Relaxed structures: HfRu2In

In HfRu2In, every In atom was replaced by Ti, Ga or Cd. Each began in the structure of HfRu2In, and the atoms and the lattice relaxed within its symmetry.

HfRu2In (P4/mmm), relaxed in LDA (GPAW):
{"group": "P4/mmm", "cell": {"a": 4.413, "c": 3.239}, "sites": [["Hf", "1a", 0, 0, 0], ["In", "1c", 0.5, 0.5, 0], ["Ru", "2e", 0, 0.5, 0.5]]}

HfRu2In (P4/mmm), relaxed in mBEEF (VASP):
{"group": "P4/mmm", "cell": {"a": 4.461, "c": 3.244}, "sites": [["Hf", "1a", 0, 0, 0], ["In", "1c", 0.5, 0.5, 0], ["Ru", "2e", 0, 0.5, 0.5]]}

HfRu2In (P4/mmm), relaxed in rSCAN (GPAW):
{"group": "P4/mmm", "cell": {"a": 4.486, "c": 3.272}, "sites": [["Hf", "1a", 0, 0, 0], ["In", "1c", 0.5, 0.5, 0], ["Ru", "2e", 0, 0.5, 0.5]]}

HfRu2In (P4/mmm), relaxed in HSE06 (our DFT code):
{"group": "P4/mmm", "cell": {"a": 4.489, "c": 3.251}, "sites": [["Hf", "1a", 0, 0, 0], ["In", "1c", 0.5, 0.5, 0], ["Ru", "2e", 0, 0.5, 0.5]]}

HfRu2In (P4/mmm), relaxed in optB88-vdW (CP2K):
{"group": "P4/mmm", "cell": {"a": 4.525, "c": 3.302}, "sites": [["Hf", "1a", 0, 0, 0], ["In", "1c", 0.5, 0.5, 0], ["Ru", "2e", 0, 0.5, 0.5]]}

HfRu2Ti (P4/mmm), relaxed in r2SCAN (our DFT code):
{"group": "P4/mmm", "cell": {"a": 4.452, "c": 3.164}, "sites": [["Hf", "1a", 0, 0, 0], ["Ru", "2e", 0, 0.5, 0.5], ["Ti", "1c", 0.5, 0.5, 0]]}

HfRu2Ti (P4/mmm), relaxed in PBEsol (our DFT code):
{"group": "P4/mmm", "cell": {"a": 4.423, "c": 3.144}, "sites": [["Hf", "1a", 0, 0, 0], ["Ru", "2e", 0, 0.5, 0.5], ["Ti", "1c", 0.5, 0.5, 0]]}

HfRu2Ti (P4/mmm), relaxed in LDA (GPAW):
{"group": "P4/mmm", "cell": {"a": 4.387, "c": 3.117}, "sites": [["Hf", "1a", 0, 0, 0], ["Ru", "2e", 0, 0.5, 0.5], ["Ti", "1c", 0.5, 0.5, 0]]}

HfRu2Ti (P4/mmm), relaxed in mBEEF (VASP):
{"group": "P4/mmm", "cell": {"a": 4.422, "c": 3.144}, "sites": [["Hf", "1a", 0, 0, 0], ["Ru", "2e", 0, 0.5, 0.5], ["Ti", "1c", 0.5, 0.5, 0]]}

HfRu2Ti (P4/mmm), relaxed in rSCAN (GPAW):
{"group": "P4/mmm", "cell": {"a": 4.452, "c": 3.164}, "sites": [["Hf", "1a", 0, 0, 0], ["Ru", "2e", 0, 0.5, 0.5], ["Ti", "1c", 0.5, 0.5, 0]]}

HfRu2Ti (P4/mmm), relaxed in HSE06 (our DFT code):
{"group": "P4/mmm", "cell": {"a": 4.447, "c": 3.157}, "sites": [["Hf", "1a", 0, 0, 0], ["Ru", "2e", 0, 0.5, 0.5], ["Ti", "1c", 0.5, 0.5, 0]]}

HfRu2Ga (P4/mmm), relaxed in PBEsol (our DFT code):
{"group": "P4/mmm", "cell": {"a": 4.318, "c": 3.192}, "sites": [["Ga", "1c", 0.5, 0.5, 0], ["Hf", "1a", 0, 0, 0], ["Ru", "2e", 0, 0.5, 0.5]]}

HfRu2Ga (P4/mmm), relaxed in LDA (GPAW):
{"group": "P4/mmm", "cell": {"a": 4.284, "c": 3.166}, "sites": [["Ga", "1c", 0.5, 0.5, 0], ["Hf", "1a", 0, 0, 0], ["Ru", "2e", 0, 0.5, 0.5]]}

HfRu2Ga (P4/mmm), relaxed in mBEEF (VASP):
{"group": "P4/mmm", "cell": {"a": 4.316, "c": 3.179}, "sites": [["Ga", "1c", 0.5, 0.5, 0], ["Hf", "1a", 0, 0, 0], ["Ru", "2e", 0, 0.5, 0.5]]}

HfRu2Ga (P4/mmm), relaxed in rSCAN (GPAW):
{"group": "P4/mmm", "cell": {"a": 4.342, "c": 3.198}, "sites": [["Ga", "1c", 0.5, 0.5, 0], ["Hf", "1a", 0, 0, 0], ["Ru", "2e", 0, 0.5, 0.5]]}

HfRu2Ga (P4/mmm), relaxed in HSE06 (our DFT code):
{"group": "P4/mmm", "cell": {"a": 4.346, "c": 3.182}, "sites": [["Ga", "1c", 0.5, 0.5, 0], ["Hf", "1a", 0, 0, 0], ["Ru", "2e", 0, 0.5, 0.5]]}

HfRu2Ga (P4/mmm), relaxed in optB88-vdW (CP2K):
{"group": "P4/mmm", "cell": {"a": 4.377, "c": 3.23}, "sites": [["Ga", "1c", 0.5, 0.5, 0], ["Hf", "1a", 0, 0, 0], ["Ru", "2e", 0, 0.5, 0.5]]}

HfRu2Cd (P4/mmm), spin-polarized, relaxed in PBEsol (our DFT code):
{"group": "P4/mmm", "cell": {"a": 4.419, "c": 3.291}, "sites": [["Cd", "1c", 0.5, 0.5, 0], ["Hf", "1a", 0, 0, 0], ["Ru", "2e", 0, 0.5, 0.5]]}

HfRu2Cd (P4/mmm), spin-polarized, relaxed in LDA (GPAW):
{"group": "P4/mmm", "cell": {"a": 4.367, "c": 3.272}, "sites": [["Cd", "1c", 0.5, 0.5, 0], ["Hf", "1a", 0, 0, 0], ["Ru", "2e", 0, 0.5, 0.5]]}

HfRu2Cd (P4/mmm), spin-polarized, relaxed in mBEEF (VASP):
{"group": "P4/mmm", "cell": {"a": 4.424, "c": 3.291}, "sites": [["Cd", "1c", 0.5, 0.5, 0], ["Hf", "1a", 0, 0, 0], ["Ru", "2e", 0, 0.5, 0.5]]}

HfRu2Cd (P4/mmm), spin-polarized, relaxed in rSCAN (GPAW):
{"group": "P4/mmm", "cell": {"a": 4.455, "c": 3.3}, "sites": [["Cd", "1c", 0.5, 0.5, 0], ["Hf", "1a", 0, 0, 0], ["Ru", "2e", 0, 0.5, 0.5]]}

HfRu2Cd (P4/mmm), spin-polarized, relaxed in HSE06 (our DFT code):
{"group": "P4/mmm", "cell": {"a": 4.467, "c": 3.281}, "sites": [["Cd", "1c", 0.5, 0.5, 0], ["Hf", "1a", 0, 0, 0], ["Ru", "2e", 0, 0.5, 0.5]]}

HfRu2Ti (P4/mmm), held on the lattice of HfRu2In, relaxed in r2SCAN (our DFT code):
{"group": "P4/mmm", "cell": {"a": 4.489, "c": 3.271}, "sites": [["Hf", "1a", 0, 0, 0], ["Ru", "2e", 0, 0.5, 0.5], ["Ti", "1c", 0.5, 0.5, 0]]}

HfRu2Ti (P4/mmm), held on the lattice of HfRu2In, relaxed in PBEsol (our DFT code):
{"group": "P4/mmm", "cell": {"a": 4.458, "c": 3.261}, "sites": [["Hf", "1a", 0, 0, 0], ["Ru", "2e", 0, 0.5, 0.5], ["Ti", "1c", 0.5, 0.5, 0]]}

HfRu2Ti (P4/mmm), held on the lattice of HfRu2In, relaxed in LDA (GPAW):
{"group": "P4/mmm", "cell": {"a": 4.413, "c": 3.239}, "sites": [["Hf", "1a", 0, 0, 0], ["Ru", "2e", 0, 0.5, 0.5], ["Ti", "1c", 0.5, 0.5, 0]]}

HfRu2Ti (P4/mmm), held on the lattice of HfRu2In, relaxed in mBEEF (VASP):
{"group": "P4/mmm", "cell": {"a": 4.461, "c": 3.245}, "sites": [["Hf", "1a", 0, 0, 0], ["Ru", "2e", 0, 0.5, 0.5], ["Ti", "1c", 0.5, 0.5, 0]]}

HfRu2Ti (P4/mmm), held on the lattice of HfRu2In, relaxed in rSCAN (GPAW):
{"group": "P4/mmm", "cell": {"a": 4.486, "c": 3.272}, "sites": [["Hf", "1a", 0, 0, 0], ["Ru", "2e", 0, 0.5, 0.5], ["Ti", "1c", 0.5, 0.5, 0]]}

HfRu2Ti (P4/mmm), held on the lattice of HfRu2In, relaxed in HSE06 (our DFT code):
{"group": "P4/mmm", "cell": {"a": 4.488, "c": 3.251}, "sites": [["Hf", "1a", 0, 0, 0], ["Ru", "2e", 0, 0.5, 0.5], ["Ti", "1c", 0.5, 0.5, 0]]}
